Magnetic moments of Ge3Cr2As4 (P63/mmc)

The starting structure is that of Cu3V2Sb4 (P63/mmc), with V replaced by Cr, Sb replaced by As, and Cu replaced by Ge.

VASP relaxed the atoms and the lattice in PBE, with PBE PAW potentials (Cr_pv, Ge_d, As), a 520 eV cutoff, Gaussian smearing of 0.1 eV and 4×4×4 k-points along the computed cell's own vectors. The spins are collinear and spin–orbit coupling is left out, so no moment has an orbital part. An atom's moment is the part within a sphere round it, so the atoms' moments needn't add up to the cell's. In a test, such moments on V to Ni lay typically 0.2 to 0.4 μB from measured ordered moments. In a test, a search of spin orders like the one below ended with antiparallel spins for three in four known antiferromagnets, and with parallel ones for seven in eight ferromagnets.

Computing times, on virtual CPUs of a shared Intel Xeon server
Method | k-points | Work | Runs | Total CPU time
PBE (VASP) | 4×4×4 | 1 cell of 18 atoms, relaxed | 5 | 1.8 h
A total includes any relaxation, mostly from another method's geometry, and further runs for band edges, spin states, other properties or references, whose cells and meshes can differ.

A machine-learned potential finds that the relaxed structure, once disturbed, distorts and gains about 77 meV per atom or more. The atoms moved far, or the cell changed much in shape, as it relaxed. So its bonds may not be those of the starting structure. The PBE formation energy is against the pure elements, each relaxed by the same method, and has no fitted corrections. In a test on known compounds, such values lay typically 0.05 eV per atom from measured enthalpies, and over 0.18 in one case of ten.

The crystal is hexagonal (P63/mmc). Its 18-atom cell in POSCAR format:
Ge3Cr2As4
1.0
7.695 0 0
-3.8475 6.6641 0
0 0 6.6443
Cr Ge As
4 6 8
Direct
0.3333 0.6667 0.25
0.6667 0.3333 0.75
0 0 0.5
0 0 0
0.5 0.5 0.5
0.5 0 0.5
0 0.5 0.5
0.5 0.5 0
0.5 0 0
0 0.5 0
0.1464 0.8536 0.25
0.1464 0.2928 0.25
0.7072 0.8536 0.25
0.8536 0.1464 0.75
0.8536 0.7072 0.75
0.2928 0.1464 0.75
0.3333 0.6667 0.75
0.6667 0.3333 0.25

Spin moments in μB, in the same order of atoms:
PBE: 2.77 2.77 2.85 2.85 0.01 0.01 0.01 0.01 0.01 0.01 −0.08 −0.08 −0.08 −0.08 −0.08 −0.08 −0.04 −0.04

Property | Method and value
Net spin moment of the 18-atom cell | PBE gives 11.50 μB
Formation energy | PBE gives 0.197 eV/atom
Volume | PBE gives 18.93 Å³ per atom

In PBE the state given has parallel spins, and no gap or one of under 0.1 eV. Its spins started with sizes of 3 μB on Cr. The crystal was first relaxed from a start with parallel spins, and two other patterns of signs were then tried at that geometry. The first state is the one given. The nearest other had antiparallel spins that don't cancel, with a net moment of 5.46 μB for this cell, and lay 23 meV per atom of Cr above it. An order that wasn't tried may lie lower. The relaxation kept the symmetry of the atoms and their starting spins. Any distortions of under 0.02 Å were then averaged out.

As the formation energy is positive, the crystal is unstable against its elements in this method.